Crystal record: LaCoAuGa2 (P4/nmm)

This crystal was built from LaRhAuGa2 (P4/nmm) by replacing Rh by Co.

Structure relaxed by r2SCAN in our DFT code. Relaxed separately: the hybrid HSE06 (our DFT code), PBEsol (VASP) and the machine-learned potential MACE-MPA-0.

Computing times, on virtual CPUs of a shared AMD EPYC server
Method | k-points | One run
r2SCAN (our DFT code) | 7×7×3 | 50 s on 1 CPU
r2SCAN (GPAW) | 7×7×3 | not given
PBEsol (VASP) | 7×7×3 | not given
r2SCAN+rVV10 (our DFT code) | 7×7×3 | 32 s on 1 CPU
HSEsol (our DFT code) | 7×7×3 | 46 s on 6 CPUs
HSE06 (our DFT code) | 7×7×3 | 46 s on 6 CPUs
MACE-MPA-0 | n/a | under 1 s on 1 CPU
One run is the wall time to compute the 10-atom cell from scratch, at fixed geometry with those k-points, plus any analysis of its bands, orbitals and charges, which differs between methods.

A machine-learned potential finds that this structure, once disturbed, distorts and gains at least 22 meV per atom. The properties listed below are for a state with no moment on Co. HSE06 tends to make a metal's bands too wide and its moments too large, so a GGA is often nearer to measurement. The density of states is a broadened average over interpolated bands, and can be 20% or more from the value at the Fermi level itself.

{"space_group": "P4/nmm (No. 129, origin choice 1)", "abc_angstrom": [4.439, 4.439, 9.606], "angles": [90, 90, 90], "sites": [["Ga", "2b", 0, 0, 0.5], ["Ga", "2c", 0, 0.5, 0.1619], ["Co", "2c", 0, 0.5, 0.4058], ["La", "2c", 0.5, 0, 0.2541], ["Au", "2a", 0, 0, 0]]}

Formation energy (eV/atom): r2SCAN gives −0.493, HSE06 gives −0.403, PBEsol gives −0.536, MACE-MPA-0 gives −0.544
Volume per atom (Å³): r2SCAN gives 18.93, HSE06 gives 18.91, PBEsol gives 18.43, MACE-MPA-0 gives 19.52
Density of states at E_F (states/eV per atom): r2SCAN gives 0.81, HSE06 gives 0.58, PBEsol gives 0.82
Highest phonon at Γ (cm⁻¹): HSE06 gives 241, MACE-MPA-0 gives 238

It has no band gap in r2SCAN. It has none in HSEsol or HSE06 either.

At 0 K, rVV10 in our DFT code finds it unstable, with imaginary vibration at the zone centre (down to 101i cm⁻¹).